Relaxed structures: SiGe

In SiGe, one Ge atom in 18 was replaced by P, As or Bi. All runs used one cell of 36 atoms, in which the atoms and the lattice relaxed.

P substituting for Ge in SiGe (P3m1), 1 in 18, relaxed in PBEsol (GPAW):
{"group": "R3m", "cell": {"a": 11.755, "c": 19.169}, "sites": [["Ge", "3a", 0, 0, 0.1309], ["Ge", "3a", 0, 0, 0.4656], ["Ge", "9b", 0.1103, 0.2207, 0.6334], ["Ge", "9b", 0.1106, 0.2212, 0.2985], ["Ge", "9b", 0.1107, 0.5553, 0.6292], ["Ge", "18c", 0.0004, 0.3325, 0.4654], ["P", "3a", 0, 0, 0.798], ["Si", "3a", 0, 0, 0.2563], ["Si", "3a", 0, 0, 0.5909], ["Si", "3a", 0, 0, 0.9205], ["Si", "9b", 0.1094, 0.2187, 0.7595], ["Si", "9b", 0.1104, 0.2209, 0.0887], ["Si", "9b", 0.1106, 0.2213, 0.4237], ["Si", "18c", 0.0018, 0.3344, 0.2577]]}

As substituting for Ge in SiGe (P3m1), 1 in 18, relaxed in PBEsol (GPAW):
{"group": "R3m", "cell": {"a": 11.781, "c": 19.224}, "sites": [["As", "3a", 0, 0, 0.7981], ["Ge", "3a", 0, 0, 0.1311], ["Ge", "3a", 0, 0, 0.4656], ["Ge", "9b", 0.1097, 0.5549, 0.6304], ["Ge", "9b", 0.1107, 0.2214, 0.2985], ["Ge", "9b", 0.1109, 0.2219, 0.6321], ["Ge", "18c", 0.0017, 0.3346, 0.1321], ["Si", "3a", 0, 0, 0.2565], ["Si", "3a", 0, 0, 0.591], ["Si", "3a", 0, 0, 0.9251], ["Si", "9b", 0.1072, 0.5536, 0.4243], ["Si", "9b", 0.1107, 0.2214, 0.0894], ["Si", "9b", 0.1107, 0.2214, 0.4237], ["Si", "18c", 0.0012, 0.3337, 0.2574]]}

Bi substituting for Ge in SiGe (P3m1), 1 in 18, relaxed in PBEsol (GPAW):
{"group": "R3m", "cell": {"a": 11.865, "c": 19.348}, "sites": [["Bi", "3a", 0, 0, 0.1317], ["Ge", "3a", 0, 0, 0.465], ["Ge", "3a", 0, 0, 0.7986], ["Ge", "9b", 0.1075, 0.5537, 0.9668], ["Ge", "9b", 0.1089, 0.5545, 0.629], ["Ge", "9b", 0.111, 0.2219, 0.6316], ["Ge", "18c", 0.0032, 0.3344, 0.4654], ["Si", "3a", 0, 0, 0.2691], ["Si", "3a", 0, 0, 0.5906], ["Si", "3a", 0, 0, 0.9244], ["Si", "9b", 0.0905, 0.5452, 0.753], ["Si", "9b", 0.1105, 0.5553, 0.0916], ["Si", "9b", 0.111, 0.2219, 0.757], ["Si", "18c", 0.0013, 0.3341, 0.2568]]}
